Relaxed structures: V2FePt3

Films of V2FePt3 with (010) faces were cut to different thicknesses. Each has the bulk's composition, and bare surfaces. Indices refer to the conventional cell of the ordered crystal (Cmmm). On the tetragonal axes of the simpler crystal in which V and Fe aren't told apart, (010) is of the type {110}. The in-plane lattice was held at the bulk's, and all atoms relaxed.

V2FePt3 (Cmmm), spin-polarized, not the ground state, relaxed in PBEsol:
{"group": "Cmmm", "cell": {"a": 3.772, "b": 11.311, "c": 3.807}, "sites": [["Fe", "2a", 0, 0, 0], ["Pt", "2c", 0, 0.5, 0.5], ["Pt", "4j", 0, 0.1669, 0.5], ["V", "4i", 0, 0.334, 0]]}

The (010) surface of V2FePt3 (Cmmm), 5.7 Å film, spin-polarized, not the ground state, relaxed in r2SCAN:
6
Lattice="3.8314 0 0 0 3.8261 0 0 0 16.7767" pbc="T T F"
V 0 0 6.435
Pt 1.916 1.913 6.475
Pt 1.916 0 8.388
Fe 0 1.913 8.388
V 0 0 10.341
Pt 1.916 1.913 10.301

The (010) surface of V2FePt3 (Cmmm), 5.7 Å film, spin-polarized, not the ground state, relaxed in PBEsol (doubtful):
6
Lattice="3.807 0 0 0 3.772 0 0 0 16.7767" pbc="T T F"
V 0 0 6.529
Pt 1.903 1.886 6.536
Pt 1.903 0 8.388
Fe 0 1.886 8.388
V 0 0 10.248
Pt 1.903 1.886 10.241

The (010) surface of V2FePt3 (Cmmm), 11.3 Å film, spin-polarized, not the ground state, relaxed in r2SCAN (doubtful: the run may have ended in a false, metastable or unconverged electronic or spin state):
12
Lattice="3.8314 0 0 0 3.8261 0 0 0 22.4324" pbc="T T F"
V 0 0 6.286
Pt 1.916 1.913 6.472
Pt 1.916 0 8.393
Fe 0 1.913 8.373
V 0 0 10.25
Pt 1.916 1.913 10.281
Pt 1.916 0 12.152
V 0 1.913 12.182
Pt 1.916 1.913 14.039
Fe 0 0 14.06
Pt 1.916 0 15.961
V 0 1.913 16.147

The (010) surface of V2FePt3 (Cmmm), 11.3 Å film, spin-polarized, not the ground state, relaxed in PBEsol (doubtful):
12
Lattice="3.807 0 0 0 3.772 0 0 0 22.4324" pbc="T T F"
Pt 1.903 1.886 6.533
V 0 0 6.561
Fe 0 1.886 8.276
Pt 1.903 0 8.397
V 0 0 10.303
Pt 1.903 1.886 10.281
V 0 1.886 12.129
Pt 1.903 0 12.152
Pt 1.903 1.886 14.036
Fe 0 0 14.157
Pt 1.903 0 15.899
V 0 1.886 15.871

The (010) surface of V2FePt3 (Cmmm), 17.0 Å film, spin-polarized, not the ground state, relaxed in r2SCAN (doubtful):
18
Lattice="3.8314 0 0 0 3.8261 0 0 0 28.0881" pbc="T T F"
V 0 0 6.241
Pt 1.916 1.913 6.375
Fe 0 1.913 8.229
Pt 1.916 0 8.304
V 0 0 10.164
Pt 1.916 1.913 10.202
Pt 1.916 0 12.12
V 0 1.913 12.125
Fe 0 0 14.044
Pt 1.916 1.913 14.044
Pt 1.916 0 15.968
V 0 1.913 15.963
V 0 0 17.924
Pt 1.916 1.913 17.886
Pt 1.916 0 19.784
Fe 0 1.913 19.859
Pt 1.916 1.913 21.713
V 0 0 21.847

The (010) surface of V2FePt3 (Cmmm), 17.0 Å film, spin-polarized, not the ground state, relaxed in PBEsol (doubtful):
18
Lattice="3.807 0 0 0 3.772 0 0 0 28.0881" pbc="T T F"
Pt 1.903 1.886 6.53
V 0 0 6.562
Fe 0 1.886 8.272
Pt 1.903 0 8.393
V 0 0 10.294
Pt 1.903 1.886 10.279
V 0 1.886 12.147
Pt 1.903 0 12.153
Fe 0 0 14.044
Pt 1.903 1.886 14.044
Pt 1.903 0 15.935
V 0 1.886 15.941
V 0 0 17.794
Pt 1.903 1.886 17.809
Pt 1.903 0 19.695
Fe 0 1.886 19.816
V 0 0 21.526
Pt 1.903 1.886 21.558

The (010) surface of V2FePt3 (Cmmm), 22.6 Å film, spin-polarized, not the ground state, relaxed in r2SCAN (doubtful):
24
Lattice="3.8314 0 0 0 3.8261 0 0 0 33.7437" pbc="T T F"
V 0 0 6.213
Pt 1.916 1.913 6.338
Fe 0 1.913 8.186
Pt 1.916 0 8.267
V 0 0 10.136
Pt 1.916 1.913 10.166
Pt 1.916 0 12.085
V 0 1.913 12.099
Fe 0 0 13.972
Pt 1.916 1.913 14.012
Pt 1.916 0 15.925
V 0 1.913 15.984
V 0 0 17.76
Pt 1.916 1.913 17.819
Pt 1.916 0 19.732
Fe 0 1.913 19.772
V 0 0 21.644
Pt 1.916 1.913 21.659
Pt 1.916 0 23.577
V 0 1.913 23.608
Pt 1.916 1.913 25.477
Fe 0 0 25.558
Pt 1.916 0 27.406
V 0 1.913 27.531

The (010) surface of V2FePt3 (Cmmm), 22.6 Å film, spin-polarized, not the ground state, relaxed in PBEsol (doubtful):
24
Lattice="3.807 0 0 0 3.772 0 0 0 33.7437" pbc="T T F"
Pt 1.903 1.886 6.528
V 0 0 6.557
Fe 0 1.886 8.275
Pt 1.903 0 8.391
V 0 0 10.288
Pt 1.903 1.886 10.277
V 0 1.886 12.143
Pt 1.903 0 12.152
Fe 0 0 14.045
Pt 1.903 1.886 14.044
Pt 1.903 0 15.933
V 0 1.886 15.923
V 0 0 17.821
Pt 1.903 1.886 17.811
Pt 1.903 0 19.7
Fe 0 1.886 19.699
V 0 0 21.601
Pt 1.903 1.886 21.592
Pt 1.903 0 23.466
V 0 1.886 23.456
Pt 1.903 1.886 25.353
Fe 0 0 25.469
Pt 1.903 0 27.216
V 0 1.886 27.187
